Relaxed structures from a DFT study of Cl on O's site in GeO2 (P3121)

They can include metastable forms and reference structures, such as a clean host or a free molecule. Learned potentials proposed many of the starting structures, and made any amorphous part.

A periodic cell (ClGe54O107, charge -1), relaxed in r2SCAN:
162
Lattice="7.4813 -4.3193 -11.3487 0 8.6387 -11.3487 7.4813 4.3193 11.3487" pbc="T T T"
O 5.819 4.927 -19.658
O 8.036 5.913 -18.419
O 8.089 2.619 -17.473
Ge 6.416 2.409 -16.974
O 5.773 3.974 -16.508
O 6.186 1.373 -15.559
O 8.683 5.617 -15.607
O 3.784 5.688 -15.63
Ge 4.775 4.338 -15.099
Ge 9.736 4.296 -15.123
Ge 7.19 0.018 -15.045
O 8.708 2.96 -14.609
O 6.213 7.285 -14.617
O 11.15 7.309 -14.641
O 5.787 4.669 -13.689
O 10.76 4.671 -13.733
O 8.214 0.356 -13.648
Ge 11.389 6.244 -13.253
Ge 8.891 1.917 -13.194
Ge 6.426 6.235 -13.215
O 3.085 5.991 -12.763
O 8.101 6.002 -12.73
O 5.549 1.581 -12.589
O 8.077 2.594 -11.79
O 5.586 6.905 -11.813
O 10.591 6.919 -11.828
Ge 3.907 6.66 -11.349
Ge 8.916 6.715 -11.332
Ge 6.454 2.228 -11.201
O 3.272 8.223 -10.855
O 8.216 8.259 -10.873
O 13.233 8.279 -10.939
O 8.186 -0.461 -10.794
O 5.795 3.82 -10.799
O 10.77 3.949 -10.842
O 8.673 -3.059 -9.969
O 3.73 5.586 -9.961
O 13.674 5.679 -9.967
O 11.2 1.323 -9.925
O 8.747 5.679 -9.915
O 6.396 1.237 -9.753
Ge 12.192 8.707 -9.567
Ge 2.252 8.596 -9.461
Ge 4.765 4.258 -9.446
Ge 9.782 4.347 -9.429
Ge 7.234 8.617 -9.448
Ge 7.29 -0.251 -9.25
Cl 4.593 -0.995 -8.99
O 3.698 2.951 -8.958
O 1.221 7.256 -8.973
O 6.2 7.275 -8.962
O 8.708 3.057 -8.932
O 11.237 7.366 -8.939
O 3.264 8.976 -8.066
O 8.464 0.329 -8.03
O 5.755 4.649 -8.033
O 10.813 4.733 -8.048
O 8.223 8.985 -8.033
Ge 6.485 -2.136 -7.8
Ge 8.903 1.948 -7.574
Ge 6.389 6.22 -7.559
Ge 3.758 1.965 -7.497
Ge 1.384 6.232 -7.547
Ge 11.414 6.31 -7.549
O 10.584 1.799 -7.074
O 3.062 5.981 -7.073
O 8.068 6.009 -7.069
O 5.419 1.602 -7.02
O 13.084 6.077 -7.05
O 10.513 10.251 -7.018
O 5.649 -1.701 -6.248
O 7.994 2.576 -6.194
O 5.56 6.906 -6.159
O 10.531 -1.746 -6.142
O 13.027 2.666 -6.109
O 3.024 2.765 -6.1
O 10.56 6.973 -6.147
Ge 8.837 -1.995 -5.697
Ge 3.988 -1.948 -5.735
Ge 6.331 2.33 -5.69
Ge 3.885 6.675 -5.673
Ge 8.88 6.743 -5.681
Ge 1.349 2.447 -5.648
Ge 11.349 2.451 -5.633
O 3.318 -0.388 -5.224
O 8.231 -0.414 -5.203
O 5.73 3.909 -5.192
O 10.7 4.012 -5.161
O 3.261 8.245 -5.18
O 8.216 8.303 -5.206
O 0.742 3.995 -5.081
O 1.192 1.284 -4.327
O 6.185 1.297 -4.263
O 11.122 1.343 -4.278
O 3.698 5.629 -4.263
O 8.677 5.724 -4.255
O 6.171 9.979 -4.268
Ge 2.258 -0.037 -3.859
Ge 7.243 -0.029 -3.796
Ge 12.169 0.015 -3.792
Ge 4.73 4.286 -3.788
Ge 7.219 8.649 -3.788
Ge 9.703 4.388 -3.749
O 3.678 2.971 -3.283
O 8.621 3.072 -3.308
O 6.167 7.324 -3.3
O 8.703 11.593 -3.34
O 13.604 3.022 -3.233
O 11.23 7.334 -3.209
O 3.219 0.333 -2.419
O 8.277 0.378 -2.426
O 13.181 0.377 -2.396
O 5.75 4.672 -2.398
O 10.758 4.725 -2.383
O 8.248 9 -2.396
Ge 3.858 1.886 -1.904
Ge 8.854 1.971 -1.942
Ge 6.376 6.244 -1.916
Ge 8.898 10.565 -1.917
Ge 13.761 1.941 -1.837
Ge 11.4 6.26 -1.809
O 10.548 1.842 -1.521
O 8.059 6.044 -1.451
O 5.524 1.64 -1.403
O 0.487 1.682 -1.403
O 3.088 5.997 -1.377
O 5.588 10.322 -1.437
O 3.028 2.567 -0.503
O 8.006 2.575 -0.517
O 5.58 6.918 -0.488
O 8.076 11.262 -0.518
O 12.949 2.611 -0.42
O 10.519 6.945 -0.438
Ge 1.355 2.337 -0.016
Ge 6.349 2.335 -0.004
Ge 11.228 2.446 0.014
Ge 3.911 6.697 0.024
Ge 8.829 6.695 0.002
Ge 6.397 11.034 -0.032
O 10.355 3.973 0.317
O 5.718 3.905 0.486
O 8.216 8.275 0.495
O 10.914 1.067 1.092
O 6.164 1.286 1.405
O 8.521 5.645 1.38
Ge 4.753 4.305 1.91
Ge 9.608 4.34 1.904
Ge 7.202 8.65 1.89
O 8.645 2.937 2.382
O 3.707 2.98 2.405
O 6.093 7.376 2.391
O 5.777 4.72 3.294
O 8.194 9.001 3.313
O 10.201 4.926 3.478
Ge 3.87 1.909 3.797
Ge 8.864 1.918 3.806
Ge 6.316 6.321 3.794
O 5.549 1.688 4.281
O 7.993 6.189 4.269
O 8.031 2.644 5.188
Ge 6.36 2.401 5.679
O 5.702 3.962 6.158

A periodic cell (ClGe24O47, charge -1), relaxed in r2SCAN:
72
Lattice="-4.9875 -8.6387 0 -9.9751 0 0 0 0 -11.3487" pbc="T T T"
Ge -6.148 -1.794 -11.347
O -9.272 -4.655 -10.918
O -4.267 -4.611 -10.881
O -1.806 -0.31 -10.922
O -6.784 -0.233 -10.854
O -8.882 -7.335 -10.014
O -11.292 -2.924 -9.967
O -13.796 -7.229 -9.949
O -6.306 -2.841 -9.944
Ge -7.76 -8.599 -9.458
Ge -10.247 -4.256 -9.498
Ge -5.242 -4.17 -9.468
Ge -12.721 -8.504 -9.397
O -11.25 -5.598 -8.969
O -3.841 -1.317 -9.023
Cl -6.652 -5.603 -8.886
O -8.765 -1.203 -8.883
O -6.751 -8.398 -8.074
O -9.212 -3.89 -8.12
O -4.213 -3.87 -8.078
O -11.64 -8.179 -8.042
Ge -8.546 -2.363 -7.567
Ge -3.575 -2.303 -7.587
Ge -10.97 -6.62 -7.546
O -4.201 -6.636 -7.208
O -9.287 -6.901 -7.133
O -1.923 -2.66 -7.08
O -6.861 -2.587 -7.112
Ge -5.64 -7.801 -6.69
O -4.401 -1.644 -6.162
O -11.691 -5.887 -6.103
O -9.34 -1.895 -6.062
O -6.705 -6.374 -6.025
Ge -8.403 -6.366 -5.683
Ge -13.417 -6.084 -5.744
Ge -11.059 -2.019 -5.662
Ge -6.068 -1.927 -5.675
O -9.016 -4.775 -5.174
O -6.722 -0.367 -5.186
O -4.086 -4.559 -5.112
O -1.872 -0.555 -5.061
O -8.873 -7.401 -4.3
O -13.684 -7.189 -4.347
O -11.209 -3.11 -4.291
O -6.288 -3.016 -4.3
Ge -12.742 -8.576 -3.821
Ge -10.107 -4.402 -3.844
Ge -5.234 -4.339 -3.796
Ge -2.888 -0.076 -3.705
O -11.224 -5.658 -3.319
O -6.29 -5.668 -3.323
O -8.829 -1.242 -3.31
O -3.948 -1.387 -3.218
O -6.802 -8.285 -2.363
O -11.766 -8.25 -2.38
O -9.158 -3.933 -2.419
O -4.328 -4 -2.306
Ge -11.118 -6.688 -1.9
Ge -6.146 -6.715 -1.911
Ge -8.615 -2.334 -1.934
Ge -3.686 -2.438 -1.825
O -9.444 -6.931 -1.428
O -4.475 -6.938 -1.395
O -1.988 -2.626 -1.404
O -6.94 -2.499 -1.412
O -6.972 -5.979 -0.537
O -11.961 -5.948 -0.533
O -9.457 -1.678 -0.525
O -4.455 -1.649 -0.449
Ge -8.635 -6.237 -0.017
Ge -3.653 -6.195 -0.014
Ge -1.161 -1.872 -0.034

A periodic cell (ClGe24O47, charge +1), relaxed in HSE06:
72
Lattice="-4.9875 -8.6387 0 -9.9751 0 0 0 0 -11.3487" pbc="T T T"
Ge -13.556 -6.258 -11.347
Ge -8.58 -6.315 -11.328
Ge -11.022 -1.954 -11.342
O -4.194 -4.699 -10.87
O -6.697 -0.337 -10.899
O -9.182 -4.778 -10.796
O -1.66 -0.415 -10.805
O -8.731 -7.421 -9.975
O -13.703 -7.304 -9.965
O -11.198 -3.025 -9.985
O -6.127 -2.871 -10.018
Ge -10.201 -4.343 -9.456
Ge -5.163 -4.217 -9.519
Ge -2.727 -0.092 -9.475
Ge -7.703 -0.004 -9.516
O -11.247 -5.639 -8.966
O -3.731 -1.432 -9.022
O -8.711 -1.33 -9.016
Cl -6.574 -5.643 -8.882
O -11.728 -8.26 -8.111
O -9.261 -3.897 -8.055
O -4.226 -3.949 -8.083
O -6.789 -8.531 -7.985
Ge -11.16 -6.707 -7.601
Ge -8.587 -2.36 -7.621
Ge -3.631 -2.401 -7.576
O -9.53 -6.906 -7.023
O -2.024 -2.694 -6.976
O -6.973 -2.601 -7.044
O -4.575 -7.219 -6.771
Ge -6.245 -7.585 -6.682
O -12.038 -6.04 -6.253
O -9.481 -1.641 -6.286
O -4.481 -1.649 -6.257
O -7.074 -6.255 -5.98
Ge -11.065 -1.997 -5.713
Ge -6.111 -1.903 -5.701
Ge -13.609 -6.302 -5.593
Ge -8.781 -6.265 -5.603
O -1.672 -0.286 -5.311
O -4.277 -4.748 -5.183
O -6.745 -0.37 -5.181
O -9.284 -4.688 -5.127
O -8.901 -7.397 -4.275
O -6.203 -2.946 -4.309
O -13.672 -7.281 -4.159
O -11.175 -2.881 -4.236
Ge -12.655 -8.63 -3.75
Ge -7.719 -8.561 -3.804
Ge -5.208 -4.267 -3.787
Ge -10.214 -4.249 -3.709
O -3.572 -1.362 -3.391
O -8.693 -1.304 -3.268
O -11.224 -5.575 -3.241
O -6.237 -5.551 -3.236
O -6.643 -8.176 -2.519
O -11.628 -8.228 -2.408
O -9.175 -3.886 -2.374
O -4.165 -3.875 -2.447
Ge -11.066 -6.672 -1.882
Ge -6.065 -6.646 -1.897
Ge -3.518 -2.35 -1.94
Ge -8.537 -2.346 -1.88
O -9.423 -6.918 -1.377
O -4.439 -6.911 -1.365
O -6.885 -2.574 -1.403
O -1.894 -2.586 -1.382
O -4.392 -1.605 -0.63
O -6.947 -6.081 -0.516
O -11.918 -6.018 -0.517
O -9.384 -1.699 -0.505
Ge -6.023 -1.849 -0.076

A periodic cell (ClGe24O47, charge -1), relaxed in HSE06:
72
Lattice="-4.9875 -8.6387 0 -9.9751 0 0 0 0 -11.3487" pbc="T T T"
Ge -3.716 -6.377 -11.313
Ge -5.999 -2.006 -11.252
O -9.677 -4.746 -10.993
O -1.734 -0.349 -10.895
O -6.716 -0.469 -10.837
O -4.418 -4.906 -10.744
O -8.882 -7.389 -10.13
O -11.449 -2.971 -10.007
O -13.708 -7.434 -9.93
O -5.765 -2.838 -9.771
Ge -7.668 -8.471 -9.51
Ge -10.436 -4.283 -9.477
Ge -7.648 -0.067 -9.428
Cl -7.519 -4.92 -9.293
Ge -5.232 -4.477 -9.225
O -11.354 -5.658 -8.929
O -8.658 -1.39 -8.934
O -3.654 -1.112 -8.873
O -6.565 -7.889 -8.32
O -11.634 -8.269 -8.07
O -4.036 -3.879 -8.047
O -9.655 -3.776 -7.992
Ge -5.776 -6.419 -7.716
Ge -11.05 -6.707 -7.566
Ge -3.574 -2.278 -7.6
Ge -8.662 -2.421 -7.54
O -9.367 -6.843 -7.159
O -7.033 -2.759 -7.015
O -1.942 -2.425 -7.033
O -4.375 -7.141 -6.884
O -6.813 -5.966 -6.299
O -4.526 -1.702 -6.25
O -11.846 -6.125 -6.128
O -9.39 -1.693 -6.133
Ge -8.445 -6.234 -5.802
Ge -6.131 -2.042 -5.703
Ge -13.488 -6.378 -5.601
Ge -11.038 -1.923 -5.638
O -9.119 -4.743 -5.177
O -4.139 -4.819 -5.129
O -6.768 -0.523 -5.149
O -1.635 -0.386 -5.088
O -8.701 -7.329 -4.452
O -11.172 -3.061 -4.328
O -6.195 -3.095 -4.316
O -13.626 -7.366 -4.169
Ge -7.747 -8.63 -3.831
Ge -10.143 -4.369 -3.817
Ge -5.177 -4.404 -3.801
Ge -7.682 -0.104 -3.733
O -3.761 -1.346 -3.392
O -6.206 -5.702 -3.292
O -11.246 -5.617 -3.303
O -8.677 -1.396 -3.154
O -11.639 -8.29 -2.411
O -6.877 -8.231 -2.381
O -9.166 -3.977 -2.421
O -4.233 -3.931 -2.412
Ge -3.625 -2.361 -1.978
Ge -11.162 -6.69 -1.929
Ge -6.215 -6.713 -1.871
Ge -8.573 -2.473 -1.782
O -9.515 -6.863 -1.445
O -1.983 -2.561 -1.45
O -4.616 -7.056 -1.291
O -6.974 -2.76 -1.16
O -12.1 -6.085 -0.595
O -7.108 -5.961 -0.591
O -4.466 -1.651 -0.643
O -9.494 -1.806 -0.466
Ge -8.748 -6.184 -0.031
Ge -1.199 -1.923 -0.03

A periodic cell (ClGe24O47, net moment 1 μB), relaxed in HSE06:
72
Lattice="-4.9875 -8.6387 0 -9.9751 0 0 0 0 -11.3487" pbc="T T T"
Ge -8.67 -6.305 -11.339
Ge -3.677 -6.22 -11.338
O -9.356 -4.777 -10.86
O -4.321 -4.651 -10.909
O -6.815 -0.181 -10.934
O -1.723 -0.388 -10.847
O -8.747 -7.38 -9.965
O -11.338 -3.012 -10.018
O -6.086 -2.587 -10.004
O -13.734 -7.185 -9.884
Ge -5.22 -4.013 -9.581
Ge -12.695 -8.525 -9.452
Ge -10.302 -4.293 -9.479
Ge -2.694 -0.017 -9.44
Cl -6.962 -5.146 -9.107
O -3.696 -1.356 -8.965
O -8.723 -1.21 -8.966
O -11.279 -5.602 -8.901
O -11.632 -8.204 -8.112
O -4.271 -3.894 -8.136
O -9.339 -3.795 -8.121
O -6.698 -8.345 -8.042
Ge -3.604 -2.375 -7.559
Ge -8.629 -2.298 -7.608
Ge -5.867 -6.876 -7.458
Ge -11.04 -6.669 -7.541
O -9.374 -6.864 -7.099
O -6.992 -2.579 -7.092
O -1.997 -2.688 -7.001
O -4.299 -7.34 -6.748
O -9.457 -1.723 -6.197
O -4.498 -1.713 -6.226
O -6.827 -6.229 -6.091
O -11.861 -6.058 -6.131
Ge -8.503 -6.32 -5.685
Ge -11.08 -2.01 -5.663
Ge -6.133 -1.978 -5.701
Ge -13.473 -6.365 -5.552
O -4.203 -4.816 -5.17
O -1.71 -0.467 -5.158
O -9.116 -4.777 -5.15
O -6.743 -0.458 -5.122
O -6.247 -3.088 -4.366
O -8.77 -7.399 -4.337
O -11.17 -3.086 -4.3
O -13.584 -7.277 -4.073
Ge -10.145 -4.396 -3.799
Ge -5.218 -4.378 -3.821
Ge -2.733 -0.038 -3.823
Ge -7.688 -0.067 -3.712
O -3.739 -1.381 -3.385
O -11.188 -5.685 -3.283
O -6.243 -5.665 -3.271
O -8.765 -1.347 -3.258
O -6.767 -8.262 -2.423
O -9.181 -3.971 -2.404
O -4.271 -3.919 -2.427
O -11.676 -8.31 -2.341
Ge -3.639 -2.371 -1.964
Ge -11.145 -6.715 -1.881
Ge -6.163 -6.723 -1.893
Ge -8.629 -2.414 -1.887
O -2.014 -2.602 -1.403
O -6.973 -2.537 -1.371
O -9.525 -6.986 -1.333
O -4.555 -6.972 -1.285
O -4.47 -1.548 -0.669
O -12.039 -5.973 -0.578
O -7.055 -6.039 -0.568
O -9.488 -1.775 -0.518
Ge -6.112 -1.672 -0.133
Ge -1.17 -1.943 -0.033

A periodic cell (ClGe24O47, charge +1), relaxed in DD-RSH-CAM:
72
Lattice="-4.9875 -8.6387 0 -9.9751 0 0 0 0 -11.3487" pbc="T T T"
Ge -8.578 -6.335 -11.319
Ge -11.033 -1.972 -11.342
O -6.686 -0.377 -10.876
O -9.174 -4.832 -10.756
O -4.185 -4.749 -10.847
O -1.659 -0.471 -10.762
O -6.061 -2.881 -10.06
O -8.671 -7.439 -9.99
O -13.664 -7.334 -10.011
O -11.16 -3.061 -10.023
Ge -10.182 -4.346 -9.456
Ge -5.14 -4.218 -9.536
Ge -2.708 -0.099 -9.462
Ge -7.68 -0.001 -9.524
O -3.705 -1.404 -8.987
O -8.662 -1.306 -8.998
O -11.208 -5.61 -8.925
Cl -6.55 -5.623 -8.878
O -11.727 -8.21 -8.148
O -4.227 -3.909 -8.119
O -9.261 -3.844 -8.09
O -6.795 -8.491 -7.991
Ge -11.175 -6.69 -7.596
Ge -3.656 -2.391 -7.579
Ge -8.6 -2.335 -7.628
O -9.584 -6.888 -6.979
O -7.027 -2.57 -7.005
O -2.076 -2.646 -6.953
O -4.624 -7.238 -6.702
Ge -6.266 -7.619 -6.647
O -12.097 -6.07 -6.287
O -9.535 -1.652 -6.335
O -4.534 -1.683 -6.286
O -7.12 -6.314 -5.981
Ge -11.082 -1.996 -5.726
Ge -6.129 -1.919 -5.694
Ge -13.626 -6.33 -5.585
Ge -8.799 -6.288 -5.589
O -1.68 -0.304 -5.309
O -4.285 -4.803 -5.152
O -9.286 -4.737 -5.091
O -6.741 -0.416 -5.138
O -8.875 -7.426 -4.291
O -6.169 -2.975 -4.34
O -11.128 -2.887 -4.276
O -13.617 -7.293 -4.167
Ge -7.699 -8.563 -3.813
Ge -5.193 -4.27 -3.79
Ge -12.625 -8.622 -3.735
Ge -10.198 -4.236 -3.713
O -3.505 -1.358 -3.386
O -11.183 -5.537 -3.201
O -6.202 -5.524 -3.203
O -8.651 -1.264 -3.225
O -6.631 -8.125 -2.57
O -4.163 -3.827 -2.486
O -11.607 -8.176 -2.432
O -9.179 -3.826 -2.407
Ge -3.519 -2.336 -1.955
Ge -11.062 -6.646 -1.879
Ge -6.07 -6.634 -1.901
Ge -8.548 -2.324 -1.875
O -1.932 -2.557 -1.356
O -6.926 -2.542 -1.375
O -9.457 -6.892 -1.335
O -4.474 -6.888 -1.346
O -4.43 -1.617 -0.687
O -6.98 -6.119 -0.548
O -11.956 -6.04 -0.548
O -9.426 -1.721 -0.529
Ge -6.021 -1.853 -0.088
Ge -13.562 -6.276 -0.01

A periodic cell (ClGe24O47, charge -1), relaxed in DD-RSH-CAM:
72
Lattice="-4.9875 -8.6387 0 -9.9751 0 0 0 0 -11.3487" pbc="T T T"
Ge -3.722 -6.389 -11.309
Ge -6.01 -2.024 -11.252
O -9.672 -4.794 -10.954
O -1.738 -0.398 -10.86
O -6.707 -0.514 -10.801
O -4.413 -4.955 -10.704
O -8.826 -7.396 -10.144
O -13.659 -7.455 -9.965
O -11.413 -3.001 -10.037
O -5.723 -2.872 -9.814
Ge -7.649 -8.472 -9.51
Ge -10.42 -4.286 -9.477
Ge -7.627 -0.063 -9.428
Cl -7.494 -4.889 -9.309
Ge -5.213 -4.475 -9.221
O -11.322 -5.628 -8.896
O -8.615 -1.358 -8.9
O -3.601 -1.091 -8.832
O -6.565 -7.832 -8.364
O -11.634 -8.22 -8.1
O -4.036 -3.839 -8.082
O -9.641 -3.73 -8.038
Ge -5.8 -6.401 -7.71
Ge -11.063 -6.689 -7.564
Ge -3.576 -2.272 -7.597
Ge -8.668 -2.405 -7.548
O -9.41 -6.813 -7.123
O -7.072 -2.737 -6.991
O -1.982 -2.422 -6.989
O -4.435 -7.114 -6.864
O -6.855 -5.982 -6.334
O -4.566 -1.734 -6.29
O -11.9 -6.157 -6.159
O -9.428 -1.713 -6.166
Ge -8.456 -6.244 -5.803
Ge -6.139 -2.063 -5.711
Ge -13.51 -6.402 -5.605
Ge -11.041 -1.945 -5.636
O -4.143 -4.874 -5.098
O -9.121 -4.793 -5.142
O -6.766 -0.581 -5.12
O -1.621 -0.443 -5.044
O -8.644 -7.355 -4.487
O -11.127 -3.086 -4.356
O -6.152 -3.126 -4.362
O -13.591 -7.403 -4.206
Ge -7.718 -8.626 -3.826
Ge -10.127 -4.371 -3.811
Ge -5.158 -4.402 -3.801
Ge -7.658 -0.11 -3.733
O -3.723 -1.311 -3.362
O -11.207 -5.598 -3.274
O -6.166 -5.669 -3.249
O -8.624 -1.375 -3.113
O -4.23 -3.877 -2.452
O -11.636 -8.242 -2.445
O -6.875 -8.172 -2.404
O -9.169 -3.933 -2.444
Ge -3.641 -2.336 -1.98
Ge -11.172 -6.674 -1.93
Ge -6.224 -6.685 -1.863
Ge -8.579 -2.465 -1.777
O -9.56 -6.845 -1.407
O -2.033 -2.529 -1.419
O -4.661 -7.025 -1.252
O -7.017 -2.742 -1.121
O -4.523 -1.667 -0.681
O -12.145 -6.105 -0.632
O -7.157 -5.972 -0.618
O -9.537 -1.837 -0.499
Ge -8.758 -6.201 -0.025
Ge -1.209 -1.941 -0.029

A periodic cell (ClGe24O47, net moment 1 μB), relaxed in DD-RSH-CAM:
72
Lattice="-4.9875 -8.6387 0 -9.9751 0 0 0 0 -11.3487" pbc="T T T"
Ge -8.675 -6.316 -11.333
Ge -3.685 -6.24 -11.346
O -4.316 -4.703 -10.88
O -6.807 -0.224 -10.911
O -9.362 -4.825 -10.824
O -1.725 -0.436 -10.812
O -11.309 -3.043 -10.053
O -8.689 -7.39 -9.985
O -6.011 -2.599 -10.035
O -13.691 -7.212 -9.924
Ge -5.197 -4.021 -9.588
Ge -12.676 -8.525 -9.462
Ge -10.289 -4.29 -9.478
Ge -2.667 -0.009 -9.433
Cl -6.94 -5.126 -9.117
O -11.246 -5.565 -8.859
O -3.652 -1.315 -8.922
O -8.675 -1.189 -8.944
O -4.265 -3.849 -8.167
O -9.327 -3.745 -8.168
O -6.678 -8.277 -8.074
O -11.641 -8.153 -8.143
Ge -3.616 -2.362 -7.564
Ge -8.634 -2.28 -7.615
Ge -11.06 -6.654 -7.541
Ge -5.872 -6.859 -7.429
O -9.424 -6.84 -7.067
O -7.033 -2.555 -7.061
O -2.039 -2.659 -6.975
O -4.365 -7.345 -6.682
O -4.541 -1.743 -6.26
O -11.916 -6.096 -6.159
O -9.503 -1.742 -6.242
O -6.878 -6.246 -6.121
Ge -8.525 -6.335 -5.686
Ge -11.089 -2.025 -5.67
Ge -6.141 -1.998 -5.702
Ge -13.489 -6.393 -5.537
O -4.209 -4.872 -5.134
O -9.119 -4.826 -5.116
O -6.738 -0.512 -5.085
O -1.704 -0.512 -5.131
O -8.732 -7.427 -4.372
O -6.209 -3.119 -4.403
O -11.127 -3.111 -4.341
O -13.525 -7.3 -4.082
Ge -10.128 -4.395 -3.796
Ge -5.205 -4.38 -3.82
Ge -2.711 -0.037 -3.829
Ge -7.656 -0.073 -3.701
O -3.696 -1.357 -3.368
O -11.14 -5.668 -3.248
O -6.205 -5.643 -3.239
O -8.72 -1.322 -3.219
O -6.769 -8.214 -2.457
O -4.277 -3.865 -2.461
O -11.658 -8.277 -2.36
O -9.183 -3.92 -2.434
Ge -3.65 -2.347 -1.974
Ge -11.145 -6.707 -1.879
Ge -6.175 -6.708 -1.894
Ge -8.639 -2.396 -1.88
O -2.062 -2.572 -1.376
O -9.564 -6.966 -1.29
O -4.602 -6.949 -1.258
O -7.018 -2.512 -1.33
O -4.513 -1.55 -0.719
O -7.098 -6.059 -0.602
O -12.082 -6.007 -0.615
O -9.538 -1.8 -0.548
Ge -6.111 -1.684 -0.131
Ge -1.188 -1.96 -0.032
